Relaxed structures: SiGe

In SiGe, every Ge atom was replaced by C or Sn. Each began in the structure of SiGe, and the atoms and the lattice relaxed within its symmetry.

SiGe (P21), relaxed in PBEsol (our DFT code):
{"group": "P2_1", "cell": {"a": 5.786, "b": 6.779, "c": 5.796, "beta": 90.1}, "sites": [["Ge", "2a", 0.0851, 0.5047, 0.9181], ["Ge", "2a", 0.3752, 0.2439, 0.8308], ["Ge", "2a", 0.4176, 0.2529, 0.4071], ["Si", "2a", 0.1222, 0.5012, 0.3347], ["Si", "2a", 0.1652, 0.7509, 0.6228], ["Si", "2a", 0.3288, 0.9963, 0.1295]]}

SiGe (P21), relaxed in LDA (VASP):
{"group": "P2_1", "cell": {"a": 5.775, "b": 6.763, "c": 5.785, "beta": 90.1}, "sites": [["Ge", "2a", 0.085, 0.5048, 0.9183], ["Ge", "2a", 0.3752, 0.2442, 0.8307], ["Ge", "2a", 0.4178, 0.2529, 0.4072], ["Si", "2a", 0.1218, 0.5009, 0.335], ["Si", "2a", 0.165, 0.7506, 0.6224], ["Si", "2a", 0.3288, 0.9966, 0.1293]]}

SiC (P21), relaxed in PBEsol (our DFT code):
{"group": "P2_1", "cell": {"a": 4.501, "b": 5.815, "c": 4.752, "beta": 90.51}, "sites": [["C", "2a", 0.1194, 0.4817, 0.1477], ["C", "2a", 0.2077, 0.2796, 0.3371], ["C", "2a", 0.4493, 0.7435, 0.6341], ["Si", "2a", 0.1285, 0.5193, 0.722], ["Si", "2a", 0.2903, 0.9822, 0.8639], ["Si", "2a", 0.3537, 0.7436, 0.2504]]}

SiC (P21), relaxed in LDA (VASP):
{"group": "P2_1", "cell": {"a": 4.488, "b": 5.798, "c": 4.729, "beta": 90.52}, "sites": [["C", "2a", 0.1194, 0.4815, 0.147], ["C", "2a", 0.2081, 0.2802, 0.3378], ["C", "2a", 0.4493, 0.7437, 0.6335], ["Si", "2a", 0.1284, 0.52, 0.7212], ["Si", "2a", 0.29, 0.9818, 0.8638], ["Si", "2a", 0.3543, 0.7428, 0.2494]]}

SnSi (P21), relaxed in PBEsol (our DFT code):
{"group": "P2_1", "cell": {"a": 6.268, "b": 6.937, "c": 6.329, "beta": 90.02}, "sites": [["Si", "2a", 0.0999, 0.9823, 0.6568], ["Si", "2a", 0.1577, 0.732, 0.4021], ["Si", "2a", 0.318, 0.5318, 0.8497], ["Sn", "2a", 0.0899, 0.976, 0.0794], ["Sn", "2a", 0.374, 0.2914, 0.1667], ["Sn", "2a", 0.4184, 0.2365, 0.6108]]}

SnSi (P21), relaxed in LDA (VASP):
{"group": "P2_1", "cell": {"a": 6.249, "b": 6.928, "c": 6.309, "beta": 90.03}, "sites": [["Si", "2a", 0.1002, 0.5166, 0.3439], ["Si", "2a", 0.1568, 0.7666, 0.5988], ["Si", "2a", 0.3191, 0.9699, 0.1484], ["Sn", "2a", 0.0894, 0.5232, 0.9213], ["Sn", "2a", 0.3736, 0.2103, 0.8324], ["Sn", "2a", 0.4193, 0.2634, 0.3897]]}

SnSi (P21), relaxed in r2SCAN (our DFT code):
{"group": "P2_1", "cell": {"a": 6.304, "b": 7.219, "c": 6.385, "beta": 90.51}, "sites": [["Si", "2a", 0.107, 0.4973, 0.3509], ["Si", "2a", 0.1456, 0.7447, 0.6113], ["Si", "2a", 0.3337, 0.9971, 0.13], ["Sn", "2a", 0.0746, 0.5141, 0.93], ["Sn", "2a", 0.3813, 0.2369, 0.8325], ["Sn", "2a", 0.4314, 0.2599, 0.3956]]}
